Relaxed structures: LiFePb2O6

In LiFePb2O6, a fraction x of the Pb atoms was replaced by Sn. Every composition used one cell of 10 atoms with 2 of these sites, and the atoms and the lattice relaxed.

LiFePb2O6 (R3), spin-polarized, relaxed in PBEsol (VASP):
{"group": "R3", "cell": {"a": 5.373, "c": 13.683}, "sites": [["Fe", "3a", 0, 0, 0.4783], ["Li", "3a", 0, 0, 0.9988], ["O", "9b", 0.0176, 0.4139, 0.2176], ["O", "9b", 0.0795, 0.7076, 0.0602], ["Pb", "3a", 0, 0, 0.2581], ["Pb", "3a", 0, 0, 0.7692]]}

LiFeSnPbO6 (R3), spin-polarized, unstable to distortion according to a learned potential, relaxed in PBEsol (VASP):
{"group": "R3", "cell": {"a": 5.225, "c": 14.553}, "sites": [["Fe", "3a", 0, 0, 0.5272], ["Li", "3a", 0, 0, 0.99], ["O", "9b", 0.0063, 0.7135, 0.6075], ["O", "9b", 0.0781, 0.3436, 0.1238], ["Pb", "3a", 0, 0, 0.735], ["Sn", "3a", 0, 0, 0.2163]]}

LiFeSn2O6 (R3), spin-polarized, relaxed in PBEsol (VASP):
{"group": "R3", "cell": {"a": 5.227, "c": 14.06}, "sites": [["Fe", "3a", 0, 0, 0.5105], ["Li", "3a", 0, 0, 0.9953], ["O", "9b", 0.0032, 0.315, 0.1225], ["O", "9b", 0.042, 0.6746, 0.2838], ["Sn", "3a", 0, 0, 0.2194], ["Sn", "3a", 0, 0, 0.7184]]}

LiFeSn2O6 (R3), spin-polarized, relaxed in MS-B86bl (VASP):
{"group": "R3", "cell": {"a": 5.264, "c": 14.221}, "sites": [["Fe", "3a", 0, 0, 0.4869], ["Li", "3a", 0, 0, 0.0081], ["O", "9b", 0.0129, 0.712, 0.3826], ["O", "9b", 0.0185, 0.3512, 0.5434], ["Sn", "3a", 0, 0, 0.2816], ["Sn", "3a", 0, 0, 0.7829]]}
